TaNb2V2N5 (R3m)

The starting structure is that of NbN (Fm-3m), with 1/5 of the Nb replaced by Ta and 2/5 of the Nb replaced by V in one ordered arrangement.

We optimised the atoms and lattice with plane-wave PBE in Quantum ESPRESSO, keeping the symmetry. For comparison we relaxed it with the machine-learned potential PET-OMAD-S.

Computing times, on virtual CPUs of a shared server
Method | k-points | One run
PBE (Quantum ESPRESSO) | 11×11×11 | 4.6 min on 8 CPUs
r2SCAN+rVV10 (VASP) | 11×11×11 | not given
PET-OMAD-S | n/a | under 1 s on 1 CPU
One run is the wall time to compute the 10-atom cell from scratch, at fixed geometry with those k-points, plus any analysis of its bands, orbitals and charges, which differs between methods.

A machine-learned potential finds that this structure, once disturbed, distorts and gains at least 50 meV per atom. The density of states is a broadened average over interpolated bands, and can be 20% or more from the value at the Fermi level itself. The k-mesh alone can make changes of about 3% in the density of states, so its trend here is hardly resolved.

The crystal is trigonal (R3m). Its primitive cell in extended XYZ format, in Å:
10
Lattice="1.5216 2.6355 0 -1.5216 2.6355 0 0 -1.757 12.457" pbc="T T T"
N 0 0 0.124
N 0 1.757 9.88
N 0 0 7.247
N 0 3.514 4.975
N 0 1.757 2.679
V 0 1.757 6.143
V 0 0 3.841
Nb 0 0 11.21
Nb 0 3.514 8.554
Ta 0 3.514 1.404

At 0 K, PET-OMAD-S finds it unstable, with imaginary vibration in a supercell of 40 atoms (down to 241i cm⁻¹).

Property | Method and value
Formation energy (eV/atom) | PBE gives −0.945, PET-OMAD-S gives −1.163
Volume per atom (Å³) | PBE gives 9.99, PET-OMAD-S gives 9.73
Bulk modulus (GPa) | PET-OMAD-S gives 297
Density of states at E_F (states/eV per atom) | PBE gives 0.64

It has no band gap in PBE, and the states at the Fermi level are mainly V d and Nb d.